Relaxed structures: NbRu2Li

In NbRu2Li, a fraction x of the Li atoms was replaced by In. Every composition used one cell of 16 atoms with 4 of these sites, and the atoms and the lattice relaxed.

NbRu2Li (Fm-3m), relaxed in r2SCAN (VASP):
{"group": "Fm-3m", "cell": {"a": 6.079}, "sites": [["Li", "4b", 0, 0, 0.5], ["Nb", "4a", 0, 0, 0], ["Ru", "8c", 0.25, 0.25, 0.25]]}

NbRu2Li (Fm-3m), relaxed in optPBE-vdW (VASP):
{"group": "Fm-3m", "cell": {"a": 6.123}, "sites": [["Li", "4b", 0, 0, 0.5], ["Nb", "4a", 0, 0, 0], ["Ru", "8c", 0.25, 0.25, 0.25]]}

Nb4Ru8Li3In (Pm-3m), relaxed in PBEsol (VASP):
{"group": "Pm-3m", "cell": {"a": 6.116}, "sites": [["In", "1b", 0.5, 0.5, 0.5], ["Li", "3d", 0, 0, 0.5], ["Nb", "1a", 0, 0, 0], ["Nb", "3c", 0, 0.5, 0.5], ["Ru", "8g", 0.2447, 0.2447, 0.2447]]}

Nb4Ru8Li3In (Pm-3m), relaxed in optPBE-vdW (VASP):
{"group": "Pm-3m", "cell": {"a": 6.204}, "sites": [["In", "1b", 0.5, 0.5, 0.5], ["Li", "3d", 0, 0, 0.5], ["Nb", "1a", 0, 0, 0], ["Nb", "3c", 0, 0.5, 0.5], ["Ru", "8g", 0.2447, 0.2447, 0.2447]]}

Nb2Ru4LiIn (P4/mmm), relaxed in r2SCAN (VASP):
{"group": "P4/mmm", "cell": {"a": 4.4, "c": 6.245}, "sites": [["In", "1b", 0, 0, 0.5], ["Li", "1c", 0.5, 0.5, 0], ["Nb", "1a", 0, 0, 0], ["Nb", "1d", 0.5, 0.5, 0.5], ["Ru", "4i", 0, 0.5, 0.2408]]}

Nb2Ru4LiIn (P4/mmm), relaxed in PBEsol (VASP):
{"group": "P4/mmm", "cell": {"a": 4.368, "c": 6.208}, "sites": [["In", "1b", 0, 0, 0.5], ["Li", "1c", 0.5, 0.5, 0], ["Nb", "1a", 0, 0, 0], ["Nb", "1d", 0.5, 0.5, 0.5], ["Ru", "4i", 0, 0.5, 0.2403]]}

Nb2Ru4LiIn (P4/mmm), relaxed in optPBE-vdW (VASP):
{"group": "P4/mmm", "cell": {"a": 4.43, "c": 6.296}, "sites": [["In", "1b", 0, 0, 0.5], ["Li", "1c", 0.5, 0.5, 0], ["Nb", "1a", 0, 0, 0], ["Nb", "1d", 0.5, 0.5, 0.5], ["Ru", "4i", 0, 0.5, 0.2401]]}

Nb4Ru8LiIn3 (Pm-3m), relaxed in PBEsol (VASP):
{"group": "Pm-3m", "cell": {"a": 6.249}, "sites": [["In", "3c", 0, 0.5, 0.5], ["Li", "1a", 0, 0, 0], ["Nb", "1b", 0.5, 0.5, 0.5], ["Nb", "3d", 0, 0, 0.5], ["Ru", "8g", 0.2454, 0.2454, 0.2454]]}

Nb4Ru8LiIn3 (Pm-3m), relaxed in optPBE-vdW (VASP):
{"group": "Pm-3m", "cell": {"a": 6.338}, "sites": [["In", "3c", 0, 0.5, 0.5], ["Li", "1a", 0, 0, 0], ["Nb", "1b", 0.5, 0.5, 0.5], ["Nb", "3d", 0, 0, 0.5], ["Ru", "8g", 0.2453, 0.2453, 0.2453]]}

NbRu2In (Fm-3m), relaxed in r2SCAN (VASP):
{"group": "Fm-3m", "cell": {"a": 6.346}, "sites": [["In", "4b", 0, 0, 0.5], ["Nb", "4a", 0, 0, 0], ["Ru", "8c", 0.25, 0.25, 0.25]]}

NbRu2In (Fm-3m), relaxed in optPBE-vdW (VASP):
{"group": "Fm-3m", "cell": {"a": 6.395}, "sites": [["In", "4b", 0, 0, 0.5], ["Nb", "4a", 0, 0, 0], ["Ru", "8c", 0.25, 0.25, 0.25]]}
